Ti6CSb (R-3)

The starting structure is a calculated one from the Alexandria database (agm003762365).

The geometry is from r2SCAN (our DFT code, 500 eV cutoff) under symmetry constraints. Values from the hybrid HSE06 (our DFT code) follow a separate relaxation.

Computing times, on virtual CPUs of a shared AMD EPYC server
Method | k-points | One run
r2SCAN (our DFT code) | 7×7×7 | 37 s on 1 CPU
r2SCAN+rVV10 (VASP) | 7×7×7 | not given
TM (VASP) | 7×7×7 | not given
HSE06 (our DFT code) | 6×6×6 | 48 s on 4 CPUs
HISS+SOC (our DFT code) | 6×6×6 | 2.3 min on 12 CPUs
One run is the wall time to compute the 8-atom cell from scratch, at fixed geometry with those k-points, plus any analysis of its bands, orbitals and charges, which differs between methods.

The formation energy's elemental references include diamond-cubic C. The resistivity is only the part that phonons cause in a perfect, ordered crystal, by the Boltzmann equation with harmonic phonons and no thermal expansion. In tests, half of 74 compounds measured 1.1 to 2 times r2SCAN's value, or 1.2 to 2.1 times PBEsol's, in part from their defects. A quarter measured more, carbides often several times as much, and a few about a third less than was computed. The mean over directions is the inverse of the mean conductivity, and is near a polycrystal's value. HSE06 tends to make a metal's bands too wide and its moments too large, so a GGA is often nearer to measurement.

Formation energy (eV/atom): r2SCAN gives −0.487, HSE06 gives −0.499
Volume per atom (Å³): r2SCAN gives 16.23, HSE06 gives 16.03
Resistivity from phonons at 300 K (mean over directions), in μΩ cm: r2SCAN gives 65.9
Bulk modulus (GPa): HSE06 gives 142

It has no band gap in r2SCAN, and the states at the Fermi level are mainly Ti d. It has none in HSE06 or HISS+SOC either.

At 0 K, r2SCAN finds no imaginary vibration in a supercell of 64 atoms.

The crystal is trigonal (R-3). Its primitive cell in JSON:
{"lattice_angstrom": [[4.0023, 2.3108, 2.3405], [-4.0023, 2.3108, 2.3405], [0.0, -4.6215, 2.3405]], "species": ["C", "Ti", "Ti", "Ti", "Ti", "Ti", "Ti", "Sb"], "fractional": [[0.0, 0.0, 0.0], [0.1, 0.6838, 0.7535], [0.9, 0.3162, 0.2465], [0.6838, 0.7535, 0.1], [0.3162, 0.2465, 0.9], [0.7535, 0.1, 0.6838], [0.2465, 0.9, 0.3162], [0.5, 0.5, 0.5]]}